Computed properties of Ga2AlInO6 (Cm)

This crystal was derived from GaAlO3 (Cm; itself made from Ga2O3 by substitution) by replacing 50% of the Al by In in an ordered pattern.

How was it computed?
PBE: plane-wave DFT (our DFT code), gave the structure
HSE06@PBE: hybrid DFT (GPAW), at the PBE geometry
MACE-MPA-0: machine-learned potential, relaxed for itself

Computing times, on virtual CPUs of a shared Intel Xeon (Granite Rapids) server
Method | k-points | One run
PBE (our DFT code) | 9×9×5 | 2.4 min on 1 CPU
r2SCAN (our DFT code) | 9×9×5 | 1.8 min on 1 CPU
HSE06@PBE (GPAW) | 5×5×3 | not given
MACE-MPA-0 | n/a | under 1 s on 1 CPU
One run is the wall time to compute the 10-atom cell from scratch, at fixed geometry with those k-points, plus any analysis of its bands, orbitals and charges, which differs between methods.

Where are the atoms?
The crystal is monoclinic (Cm). Its primitive cell in POSCAR format:
Ga2AlInO6
1.0
6.3657 -1.5681 0.0657
6.3657 1.5681 0.0657
-1.3746 0 5.7957
O In Al Ga
6 1 1 2
Direct
0.488 0.488 0.2553
0.517 0.517 0.7504
0.1676 0.1676 0.5525
0.8254 0.8254 0.4113
0.8402 0.8402 0.9195
0.1564 0.1564 0.1129
0.3447 0.3447 0.6811
0.9135 0.9135 0.209
0.6514 0.6514 0.3088
0.0959 0.0959 0.7992

Al has 4 O at 1.77 to 1.82 Å; In has 6 O at 2.12 to 2.22 Å.

What is known of its stability?
At 0 K, MACE-MPA-0 finds no imaginary vibration in a supercell of 80 atoms. Its PBE energy of mixing from GaAlO3 and GaInO3 in the Cm structure is −22 meV/atom.

What does the calculation predict?
Band gap (eV): PBE gives 2.15, HSE06@PBE gives 3.81
Formation energy (eV/atom): PBE gives −2.010, MACE-MPA-0 gives −2.198
Volume per atom (Å³): PBE gives 11.60, MACE-MPA-0 gives 11.59
Bulk modulus (GPa): MACE-MPA-0 gives 141
Harmonic-mean electron mass (m_e): PBE gives 0.251

In PBE the valence edge is mainly O p; the conduction edge is mainly Ga s and O s.